TiPt3Cu2 (Cmmm)

This crystal was derived from TiPd3Au2 (Cmmm) by replacing Pd by Pt, then replacing Au by Cu.

We optimised the atoms and lattice with plane-wave r2SCAN, keeping the symmetry. For comparison we relaxed it with the hybrid HSE06, PBEsol and the hybrid HISS+SOC.

Computing times, on virtual CPUs of a shared AMD EPYC server
Method | k-points | One run
r2SCAN | 9×9×9 | 60 s on 1 CPU
PBEsol | 9×9×9 | 44 s on 1 CPU
r2SCAN+SOC | 9×9×9 | 68 s on 2 CPUs
HSE06 | 7×7×7 | 46 s on 4 CPUs
HISS+SOC | 7×7×7 | 2.9 min on 16 CPUs
One run is the wall time to compute the 6-atom cell from scratch, at fixed geometry with those k-points, plus any analysis of its bands, orbitals and charges, which differs between methods.

HSE06 tends to make a metal's bands too wide and its moments too large, so a GGA is often nearer to measurement. HISS+SOC tends to make a metal's bands too wide and its moments too large, so a GGA is often nearer to measurement. HISS is a doubly range-separated hybrid on PBE, with exact exchange only at middle range. The density of states is a broadened average over interpolated bands, and can be 20% or more from the value at the Fermi level itself.

Property | r2SCAN | HSE06 | PBEsol | HISS+SOC
Formation energy (eV/atom) | −0.621 | −0.679 | −0.579 | n/a
Volume per atom (Å³) | 13.97 | 13.99 | 13.74 | 13.84
Bulk modulus (GPa) | n/a | 212 | 230 | n/a
Density of states at E_F (states/eV per atom) | 0.37 | 0.28 | 0.38 | 0.26
Shear modulus (GPa) | n/a | 88 | 94 | n/a
Debye temperature from elasticity (K) | n/a | 335 | 345 | n/a
Highest phonon at Γ (cm⁻¹) | n/a | 244 | 247 | n/a

It has no band gap in r2SCAN, and the states at the Fermi level are mainly Ti d and Pt d. It has none in HSE06 or HISS+SOC either.

At 0 K, PBEsol finds no imaginary vibration at the zone centre.

The crystal is orthorhombic, Cmmm (No. 65), with a = 3.935 Å, b = 11.795 Å, c = 3.611 Å. Its sites are Ti 2a (0, 0, 0); Pt 2c (0, 1/2, 1/2), 4j (0, 0.1666, 1/2); Cu 4i (0, 0.3340, 0).